Relaxed structures: BiSbTe3

One point defect at a time was put into a sheet of BiSbTe3: Bi-on-Sb antisite; Bi-on-Te antisite (next to 2 Bi and 1 Sb); Bi-on-Te antisite (next to 3 Bi and 3 Sb). The perfect cell has 20 atoms. Its lattice was held, and the atoms relaxed.

A sheet of BiSbTe3, relaxed in PBE (VASP):
20
Lattice="4.3682 7.5827 0 -8.7365 0 0 0 0 20.468" pbc="T T F"
Te -4.368 1.203 6.49
Te 0 1.203 6.49
Te -2.184 5.113 6.482
Te 2.184 5.113 6.482
Sb -2.184 7.558 8.144
Sb 2.184 7.558 8.144
Bi -4.368 3.807 8.26
Bi 0 3.807 8.26
Te -4.368 6.358 10.207
Te 0 6.358 10.207
Te -6.552 2.485 10.261
Te -2.184 2.485 10.261
Bi -2.184 5.036 12.208
Bi 2.184 5.036 12.208
Sb -4.368 1.285 12.324
Sb 0 1.285 12.324
Te -6.552 0.057 13.977
Te -2.184 0.057 13.977
Te -4.368 3.73 13.986
Te 0 3.73 13.986

A neutral Bi-on-Sb antisite in a sheet of BiSbTe3, 20-atom cell, relaxed in PBE (VASP):
20
Lattice="4.3682 7.5827 0 -8.7365 0 0 0 0 20.468" pbc="T T F"
Te 2.184 5.041 6.446
Te -4.429 1.241 6.452
Te 0.061 1.241 6.452
Te -2.184 5.114 6.471
Sb -2.184 7.577 8.114
Bi -4.381 3.802 8.242
Bi 0.013 3.802 8.242
Bi 2.184 7.564 8.161
Te -4.351 6.347 10.23
Te -0.017 6.347 10.23
Te -6.552 2.485 10.257
Te -2.184 2.502 10.284
Bi 2.184 5.039 12.2
Sb -4.362 1.281 12.319
Sb -0.006 1.281 12.319
Bi -2.184 5.035 12.283
Te -6.552 0.064 13.994
Te -2.184 0.055 13.976
Te -4.378 3.722 14.003
Te 0.01 3.722 14.003

A neutral Bi-on-Te antisite (next to 2 Bi and 1 Sb) in a sheet of BiSbTe3, 20-atom cell, spin-polarized, relaxed in PBE (VASP):
20
Lattice="4.3682 7.5827 0 -8.7365 0 0 0 0 20.468" pbc="T T F"
Bi 2.184 5.102 6.308
Te -4.369 1.192 6.521
Te 0.001 1.192 6.521
Te -2.184 5.141 6.497
Sb 2.184 7.512 8.108
Bi -4.412 3.828 8.167
Bi 0.044 3.828 8.167
Sb -2.184 7.558 8.239
Te -4.374 6.351 10.216
Te 0.005 6.351 10.216
Te -6.552 2.496 10.282
Te -2.184 2.484 10.37
Bi -2.184 5.043 12.243
Sb -4.352 1.292 12.284
Sb -0.017 1.292 12.284
Bi 2.184 5.029 12.276
Te -6.552 0.074 13.986
Te -2.184 0.069 13.985
Te -4.37 3.715 14.006
Te 0.002 3.715 14.006

A neutral Bi-on-Te antisite (next to 3 Bi and 3 Sb) in a sheet of BiSbTe3, 20-atom cell, spin-polarized, relaxed in PBE (VASP):
20
Lattice="4.3682 7.5827 0 -8.7365 0 0 0 0 20.468" pbc="T T F"
Te -4.368 1.204 6.512
Te 0 1.172 6.465
Te -2.2 5.13 6.477
Te 2.2 5.13 6.477
Bi 0 3.809 8.197
Sb -2.159 7.543 8.186
Sb 2.159 7.543 8.186
Bi -4.368 3.811 8.267
Te -4.368 6.367 10.21
Bi 0 6.364 10.177
Te -6.564 2.504 10.26
Te -2.173 2.504 10.26
Sb -4.368 1.243 12.247
Bi -2.175 5.038 12.249
Bi 2.175 5.038 12.249
Sb 0 1.286 12.318
Te -6.542 0.078 13.97
Te -2.194 0.078 13.97
Te -4.368 3.705 13.99
Te 0 3.717 14.011
